Crystal record: Ge3Sb2Se2STe3 (Cm)

This crystal was derived from Ge3Sb2Se3Te3 (Cm; itself made from Ge3Sb2Te6 by substitution) by replacing 33.3% of the Se by S in an ordered pattern.

Method
r2SCAN: meta-GGA DFT (VASP), gave the structure
HSE06: hybrid DFT (VASP), at the r2SCAN geometry
PBEsol: plane-wave DFT (GPAW), relaxed for itself

Computing times, on virtual CPUs of a shared Intel Xeon server
Method | k-points | One run
r2SCAN (VASP) | 5×5×3 | not given
r2SCAN (GPAW) | 5×5×3 | 9.4 min on 8 CPUs
PBEsol (GPAW) | 5×5×3 | 4.6 min on 2 CPUs
SCAN (VASP) | 5×5×3 | not given
HSE06 (VASP) | 3×3×2 | not given
One run is the wall time to compute the 11-atom cell from scratch, at fixed geometry with those k-points, plus any analysis of its bands, orbitals and charges, which differs between methods.

A machine-learned potential finds that this structure, once disturbed, distorts and gains at least 14 meV per atom. Spin-orbit coupling is left out of the properties listed below, though the crystal holds Te. The formation energy's elemental references include the S8 molecule.

Structure
data_Ge3Sb2Se2STe3
_symmetry_space_group_name_H-M 'Cm'
_symmetry_Int_Tables_number 8
_cell_length_a 13.13
_cell_length_b 5.928
_cell_length_c 8.78
_cell_angle_alpha 90
_cell_angle_beta 111.53
_cell_angle_gamma 90
loop_
_atom_site_label
_atom_site_fract_x
_atom_site_fract_y
_atom_site_fract_z
Ge1 0.3208 0 0.666
Ge2 0.9982 0 0.4804
Ge3 0.6569 0 0.3338
S1 0.5048 0 0.5035
Se1 0.5087 0 0.042
Se2 0.1811 0 0.8236
Sb1 0.6567 0 0.7766
Sb2 0.3451 0 0.1283
Te1 0.8444 0 0.7003
Te2 0.8223 0 0.1881
Te3 0.161 0 0.3575

Properties
Method | Band gap (eV) | Formation energy (eV/atom) | Volume per atom (Å³) | Harmonic-mean electron mass (m_e)
r2SCAN | 0.50 | −0.082 | 28.89 | 0.154
HSE06 | 0.64 | n/a | n/a | n/a
PBEsol | 0.02 | −0.116 | 26.56 | n/a

In r2SCAN the gap is indirect; the valence edge is mainly Te p and Ge s.

Stability
At 0 K, the machine-learned potential PET-MAD-S 1.6 finds it unstable, with imaginary vibration at the zone centre (down to 146i cm⁻¹).